Relaxed structures: CaSn2S4

One point defect at a time was put into CaSn2S4: S vacancy (3-fold site); Sn-on-S antisite (4-fold site); S vacancy (2-fold site). The perfect cell has 28 atoms. Its lattice was held, and the atoms relaxed.

CaSn2S4 (Ama2), relaxed in HSE06:
{"group": "Ama2", "cell": {"a": 9.649, "b": 10.159, "c": 7.352}, "sites": [["Ca", "4a", 0, 0, 0.9936], ["S", "4b", 0.25, 0.0453, 0.742], ["S", "4b", 0.25, 0.4403, 0.6895], ["S", "8c", 0.0555, 0.243, 0.3377], ["Sn", "4b", 0.25, 0.2307, 0.5402], ["Sn", "4b", 0.25, 0.3152, 0.0763]]}

CaSn2S4 (Ama2), relaxed in r2SCAN+SOC:
{"group": "Ama2", "cell": {"a": 9.661, "b": 10.098, "c": 7.304}, "sites": [["Ca", "4a", 0, 0, 0.9985], ["S", "4b", 0.25, 0.0415, 0.7425], ["S", "4b", 0.25, 0.4389, 0.6927], ["S", "8c", 0.0535, 0.2401, 0.3374], ["Sn", "4b", 0.25, 0.228, 0.5383], ["Sn", "4b", 0.25, 0.3129, 0.07]]}

A neutral S vacancy (3-fold site) in CaSn2S4 (Ama2), 28-atom cell, relaxed in HSE06:
27
Lattice="0 0 -7.3523 -9.649 0 0 0 10.1592 0" pbc="T T T"
Ca -4.704 10.07 -7.088
Ca -0.12 10.07 -7.088
S -9.064 2.545 -6.373
S -5.409 2.545 -6.373
S -4.378 7.423 -6.156
S -0.446 7.423 -6.156
S -7.237 9.652 -5.697
S -2.412 0.353 -5.273
S -7.237 5.753 -5.052
S -2.412 4.535 -5.045
Sn -7.237 1.97 -4.66
Sn -2.412 2.405 -4.004
Sn -7.237 7.934 -3.961
Sn -2.412 8.289 -3.806
Ca -4.825 5.21 -3.518
Ca 0.001 5.21 -3.518
S -9.184 7.977 -2.594
S -5.289 7.977 -2.594
S -4.274 2.503 -2.484
S -0.551 2.503 -2.484
S -2.412 5.563 -1.773
S -7.237 4.742 -1.7
S -2.412 9.446 -1.302
Sn -7.237 2.365 -0.84
Sn -2.412 3.172 -0.617
Sn -7.237 6.836 -0.224
Sn -2.412 7.293 -0.114

A neutral S vacancy (3-fold site) in CaSn2S4 (Ama2), 28-atom cell, relaxed in PBEsol:
27
Lattice="0 0 -7.1279 -9.4747 0 0 0 9.8466 0" pbc="T T T"
Ca -4.652 0.04 -7.078
Ca -0.085 0.04 -7.078
S -8.958 2.639 -6.004
S -5.254 2.639 -6.004
S -4.336 7.218 -5.977
S -0.402 7.218 -5.977
S -7.106 9.44 -5.618
S -2.369 0.305 -5.259
S -7.106 5.541 -4.969
S -2.369 4.323 -4.869
Sn -7.106 1.92 -4.302
Sn -7.106 7.711 -3.88
Sn -2.369 7.907 -3.849
Sn -2.369 2.176 -3.739
Ca -9.435 4.953 -3.474
Ca -4.777 4.953 -3.474
S -9.04 7.768 -2.466
S -5.172 7.768 -2.466
S -4.308 2.273 -2.304
S -0.429 2.273 -2.304
S -7.106 4.602 -1.738
S -2.369 5.253 -1.745
S -2.369 9.215 -1.389
Sn -7.106 2.362 -0.641
Sn -2.369 3.011 -0.309
Sn -7.106 6.768 -0.317
Sn -2.369 7.083 -0.194

A neutral S vacancy (3-fold site) in CaSn2S4 (Ama2), 28-atom cell, relaxed in r2SCAN:
27
Lattice="0 0 -7.2993 -9.658 0 0 0 10.0999 0" pbc="T T T"
Ca -4.733 10.046 -7.125
Ca -0.096 10.046 -7.125
S -9.08 2.579 -6.252
S -5.408 2.579 -6.252
S -4.391 7.387 -6.118
S -0.438 7.387 -6.118
S -7.244 9.61 -5.689
S -2.415 0.332 -5.284
S -2.415 4.49 -5.006
S -7.244 5.715 -5.015
Sn -7.244 1.934 -4.556
Sn -2.415 2.349 -3.959
Sn -7.244 7.907 -3.928
Sn -2.415 8.228 -3.815
Ca -4.828 5.163 -3.522
Ca -0.001 5.163 -3.522
S -9.198 7.965 -2.562
S -5.289 7.965 -2.562
S -4.291 2.442 -2.443
S -0.538 2.442 -2.443
S -2.415 5.496 -1.762
S -7.244 4.702 -1.699
S -2.415 9.404 -1.327
Sn -7.244 2.362 -0.757
Sn -2.415 3.126 -0.573
Sn -7.244 6.805 -0.227
Sn -2.415 7.252 -0.125

A neutral S vacancy (3-fold site) in CaSn2S4 (Ama2), 28-atom cell, relaxed in r2SCAN+SOC:
27
Lattice="0 0 -7.3044 -9.6608 0 0 0 10.098 0" pbc="T T T"
Ca -4.741 10.033 -7.132
Ca -0.089 10.033 -7.132
S -9.082 2.574 -6.27
S -5.409 2.574 -6.27
S -4.4 7.376 -6.128
S -0.431 7.376 -6.128
S -7.246 9.611 -5.687
S -2.415 0.327 -5.285
S -2.415 4.491 -5.015
S -7.246 5.717 -5.008
Sn -7.246 1.943 -4.57
Sn -2.415 2.351 -3.968
Sn -7.246 7.914 -3.922
Sn -2.415 8.236 -3.799
Ca -4.823 5.171 -3.522
Ca -0.008 5.171 -3.522
S -9.204 7.975 -2.563
S -5.287 7.975 -2.563
S -4.292 2.443 -2.452
S -0.538 2.443 -2.452
S -2.415 5.492 -1.762
S -7.246 4.705 -1.694
S -2.415 9.398 -1.321
Sn -7.246 2.359 -0.769
Sn -2.415 3.121 -0.579
Sn -7.246 6.797 -0.209
Sn -2.415 7.242 -0.116

A neutral Sn-on-S antisite (4-fold site) in CaSn2S4 (Ama2), 28-atom cell, relaxed in HSE06:
28
Lattice="0 0 -7.3523 -9.649 0 0 0 10.1592 0" pbc="T T T"
Sn -2.412 7.341 -7.278
S -9.295 2.782 -6.358
S -5.178 2.782 -6.358
S -9.196 8.282 -6.413
S -5.277 8.282 -6.413
Sn -7.237 9.73 -5.575
S -2.412 0.211 -5.466
S -2.412 4.353 -5.102
S -7.237 5.539 -4.983
Sn -2.412 2.123 -4.044
Sn -2.412 8.15 -3.804
Sn -7.237 7.684 -3.712
Sn -7.237 2.142 -3.648
Ca -4.805 4.953 -3.517
Ca -0.02 4.953 -3.517
S -4.373 2.259 -2.683
S -0.452 2.259 -2.683
S -9.345 7.481 -2.527
S -5.129 7.481 -2.527
S -7.237 4.28 -2.052
S -2.412 5.375 -1.589
S -2.412 9.325 -1.557
S -7.237 0.672 -1.444
Ca -4.606 0.386 -0.461
Ca -0.218 0.386 -0.461
Sn -7.237 2.791 -0.16
Sn -2.412 3.269 -0.223
Sn -7.237 6.798 -0.055

A neutral Sn-on-S antisite (4-fold site) in CaSn2S4 (Ama2), 28-atom cell, relaxed in PBEsol:
28
Lattice="0 0 -7.1279 -9.4747 0 0 0 9.8466 0" pbc="T T T"
Sn -2.369 7.112 -7.029
S -9.164 2.63 -6.076
S -5.049 2.63 -6.076
S -9.145 7.932 -6.041
S -5.067 7.932 -6.041
Sn -7.106 9.502 -5.465
S -2.369 0.167 -5.398
S -2.369 4.342 -5.036
S -7.106 5.282 -4.837
Sn -2.369 2.092 -3.972
Sn -2.369 7.813 -3.751
Sn -7.106 2.169 -3.654
Sn -7.106 7.485 -3.592
Ca -4.673 4.866 -3.441
Ca -0.064 4.866 -3.441
S -4.322 2.217 -2.57
S -0.415 2.217 -2.57
S -9.157 7.321 -2.297
S -5.055 7.321 -2.297
S -7.106 4.286 -1.959
S -2.369 5.217 -1.655
S -2.369 9.087 -1.574
S -7.106 0.596 -1.447
Ca -4.546 0.273 -0.457
Ca -0.191 0.273 -0.457
Sn -2.369 3.072 -0.325
Sn -7.106 2.71 -0.142
Sn -7.106 6.598 -0.122

A neutral Sn-on-S antisite (4-fold site) in CaSn2S4 (Ama2), 28-atom cell, relaxed in r2SCAN:
28
Lattice="0 0 -7.2993 -9.658 0 0 0 10.0999 0" pbc="T T T"
Sn -2.415 7.285 -7.235
S -9.317 2.793 -6.298
S -5.17 2.793 -6.298
S -9.215 8.228 -6.336
S -5.272 8.228 -6.336
S -2.415 0.195 -5.455
Sn -7.244 9.695 -5.533
S -2.415 4.347 -5.083
S -7.244 5.51 -4.95
Sn -2.415 2.105 -4.021
Sn -2.415 8.08 -3.798
Sn -7.244 7.662 -3.656
Sn -7.244 2.115 -3.618
Ca -4.81 4.923 -3.519
Ca -0.019 4.923 -3.519
S -4.389 2.228 -2.671
S -0.44 2.228 -2.671
S -9.365 7.446 -2.487
S -5.122 7.446 -2.487
S -7.244 4.276 -2.038
S -2.415 5.324 -1.613
S -2.415 9.279 -1.563
S -7.244 0.65 -1.418
Ca -4.602 0.38 -0.45
Ca -0.227 0.38 -0.45
Sn -2.415 3.23 -0.234
Sn -7.244 2.788 -0.141
Sn -7.244 6.758 -0.049

A neutral Sn-on-S antisite (4-fold site) in CaSn2S4 (Ama2), 28-atom cell, relaxed in r2SCAN+SOC:
28
Lattice="0 0 -7.3044 -9.6608 0 0 0 10.098 0" pbc="T T T"
Sn -2.415 7.282 -7.241
S -9.32 2.799 -6.304
S -5.171 2.799 -6.304
S -9.216 8.227 -6.345
S -5.275 8.227 -6.345
S -2.415 0.194 -5.457
Sn -7.246 9.692 -5.536
S -2.415 4.344 -5.085
S -7.246 5.511 -4.955
Sn -2.415 2.103 -4.022
Sn -2.415 8.079 -3.799
Sn -7.246 7.66 -3.659
Sn -7.246 2.11 -3.614
Ca -4.815 4.919 -3.526
Ca -0.016 4.919 -3.526
S -4.391 2.226 -2.674
S -0.44 2.226 -2.674
S -9.367 7.443 -2.492
S -5.124 7.443 -2.492
S -7.246 4.273 -2.042
S -2.415 5.321 -1.611
S -2.415 9.275 -1.562
S -7.246 0.652 -1.415
Ca -4.601 0.384 -0.447
Ca -0.23 0.384 -0.447
Sn -2.415 3.232 -0.23
Sn -7.246 2.791 -0.139
Sn -7.246 6.757 -0.049

A neutral S vacancy (2-fold site) in CaSn2S4 (Ama2), 28-atom cell, relaxed in HSE06:
27
Lattice="0 0 -7.3523 -9.649 0 0 0 10.1592 0" pbc="T T T"
Sn -7.24 6.908 -7.189
Ca -9.558 10.099 -6.885
S -5.44 2.533 -6.351
S -9.397 2.827 -6.432
S -4.212 7.525 -6.311
S -0.266 7.271 -6.218
S -2.562 0.367 -5.472
S -7.096 9.717 -5.343
S -2.682 4.438 -5.182
S -7.127 5.807 -4.909
Sn -6.905 1.882 -4.201
Ca -0.072 4.865 -4.217
Sn -2.615 2.308 -4.077
Sn -2.792 8.274 -4.027
Sn -7.44 8.062 -3.445
Ca -4.814 5.194 -3.334
S -4.586 2.288 -2.701
S -0.644 2.473 -2.731
S -5.017 8.001 -2.655
S -2.158 5.497 -1.827
S -7.283 4.838 -1.607
S -7.451 0.593 -1.436
S -2.026 9.465 -1.401
Sn -2.077 3.16 -0.544
Sn -7.352 2.766 -0.4
Sn -2.23 7.346 -0.288
Ca -4.812 10.087 -0.268

A neutral S vacancy (2-fold site) in CaSn2S4 (Ama2), 28-atom cell, relaxed in PBEsol:
27
Lattice="0 0 -7.1279 -9.4747 0 0 0 9.8466 0" pbc="T T T"
Sn -7.056 6.836 -7.074
Ca -9.387 9.796 -6.71
S -5.261 2.57 -6.148
S -9.215 2.741 -6.128
S -4.265 7.222 -6.096
S -0.279 7.067 -5.942
S -2.521 0.295 -5.378
S -6.95 9.452 -5.25
S -2.556 4.334 -5.052
S -6.989 5.61 -4.847
Sn -6.848 1.892 -4.015
Sn -2.521 2.196 -3.915
Ca -9.47 4.724 -3.947
Sn -2.705 7.946 -3.851
Sn -7.372 7.807 -3.358
Ca -4.73 5.039 -3.333
S -0.535 2.279 -2.587
S -4.489 2.22 -2.517
S -4.972 7.747 -2.49
S -2.133 5.261 -1.832
S -7.216 4.747 -1.716
S -7.296 0.546 -1.453
S -1.999 9.194 -1.426
Sn -7.213 2.737 -0.384
Sn -2.128 2.985 -0.431
Sn -2.239 7.078 -0.251
Ca -4.714 9.819 -0.285

A neutral S vacancy (2-fold site) in CaSn2S4 (Ama2), 28-atom cell, relaxed in r2SCAN:
27
Lattice="0 0 -7.2993 -9.658 0 0 0 10.0999 0" pbc="T T T"
Sn -7.254 6.893 -7.172
Ca -9.569 10.043 -6.844
S -9.405 2.824 -6.359
S -5.435 2.557 -6.305
S -4.247 7.466 -6.275
S -0.266 7.23 -6.161
S -2.567 0.344 -5.442
S -7.104 9.678 -5.311
S -2.657 4.416 -5.146
S -7.121 5.764 -4.908
Sn -6.912 1.889 -4.144
Ca -0.041 4.84 -4.131
Sn -2.603 2.28 -4.03
Sn -2.802 8.213 -3.979
Sn -7.472 8.009 -3.431
Ca -4.815 5.169 -3.347
S -4.589 2.257 -2.661
S -0.623 2.419 -2.692
S -5.045 7.965 -2.622
S -2.157 5.439 -1.818
S -7.316 4.825 -1.639
S -7.458 0.586 -1.437
S -2.023 9.411 -1.421
Sn -2.08 3.127 -0.497
Sn -7.363 2.765 -0.393
Sn -2.242 7.293 -0.278
Ca -4.811 10.045 -0.293

A neutral S vacancy (2-fold site) in CaSn2S4 (Ama2), 28-atom cell, relaxed in r2SCAN+SOC:
27
Lattice="0 0 -7.3044 -9.6608 0 0 0 10.098 0" pbc="T T T"
Sn -7.253 6.89 -7.173
Ca -9.571 10.039 -6.846
S -9.41 2.825 -6.368
S -5.437 2.554 -6.307
S -4.247 7.465 -6.278
S -0.266 7.223 -6.166
S -2.568 0.343 -5.446
S -7.106 9.676 -5.311
S -2.665 4.416 -5.152
S -7.123 5.762 -4.908
Sn -6.91 1.89 -4.147
Ca -0.049 4.843 -4.15
Sn -2.605 2.28 -4.036
Sn -2.805 8.211 -3.982
Sn -7.473 8.008 -3.431
Ca -4.816 5.168 -3.345
S -4.59 2.254 -2.664
S -0.624 2.423 -2.699
S -5.047 7.965 -2.623
S -2.16 5.439 -1.82
S -7.308 4.827 -1.632
S -7.461 0.586 -1.435
S -2.022 9.409 -1.419
Sn -2.076 3.124 -0.506
Sn -7.364 2.764 -0.392
Sn -2.243 7.291 -0.279
Ca -4.812 10.042 -0.291
